Computed properties of Zr3Pt3ZnAl2 (Amm2)

The starting structure is a calculated one from the Open Quantum Materials Database.

r2SCAN: meta-GGA DFT (our DFT code), gave the structure
HSE06: hybrid DFT (our DFT code), at the r2SCAN geometry
PBEsol: plane-wave DFT (our DFT code), relaxed for itself
PET-OMat-S: machine-learned potential, relaxed for itself

Computing times, on virtual CPUs of a shared AMD EPYC server
Method | k-points | One run
r2SCAN (our DFT code) | 8×5×5 | 77 s on 1 CPU
r2SCAN (VASP) | 8×5×5 | not given
PBEsol (our DFT code) | 8×5×5 | 48 s on 1 CPU
r2SCAN+SOC (our DFT code) | 8×5×5 | 99 s on 2 CPUs
HSE06 (our DFT code) | 8×5×5 | 67 s on 6 CPUs
HSEsol+SOC (our DFT code) | 8×5×5 | 4 min on 16 CPUs
PET-OMat-S | n/a | under 1 s on 1 CPU
One run is the wall time to compute the 9-atom cell from scratch, at fixed geometry with those k-points, plus any analysis of its bands, orbitals and charges, which differs between methods.

HSE06 tends to make a metal's bands too wide and its moments too large, so a GGA is often nearer to measurement. The density of states is a broadened average over interpolated bands, and can be 20% or more from the value at the Fermi level itself.

Property | Method and value
Formation energy (eV/atom) | r2SCAN gives −1.072, PBEsol gives −0.988, PET-OMat-S gives −0.996
Volume per atom (Å³) | r2SCAN gives 17.64, PBEsol gives 17.30, PET-OMat-S gives 17.85
Bulk modulus (GPa) | PBEsol gives 165, PET-OMat-S gives 147
Density of states at E_F (states/eV per atom) | r2SCAN gives 0.46, HSE06 gives 0.38, PBEsol gives 0.51
Shear modulus (GPa) | PBEsol gives 50, PET-OMat-S gives 60
Debye temperature from elasticity (K) | PBEsol gives 283, PET-OMat-S gives 311
Highest phonon at Γ (cm⁻¹) | PBEsol gives 329, PET-OMat-S gives 312

It has no band gap in r2SCAN. It has none in HSE06 or HSEsol+SOC either.

At 0 K, PBEsol finds no imaginary vibration at the zone centre.

{"space_group": "Amm2 (No. 38)", "abc_angstrom": [3.635, 12.209, 7.152], "angles": [90, 90, 90], "sites": [["Al", "4e", 0.5, 0.3733, 0.223], ["Zn", "2b", 0.5, 0, 0.3297], ["Zr", "2a", 0, 0, 0.0053], ["Zr", "4d", 0, 0.1987, 0.3888], ["Pt", "2a", 0, 0, 0.5997], ["Pt", "4e", 0.5, 0.1703, 0.0878]]}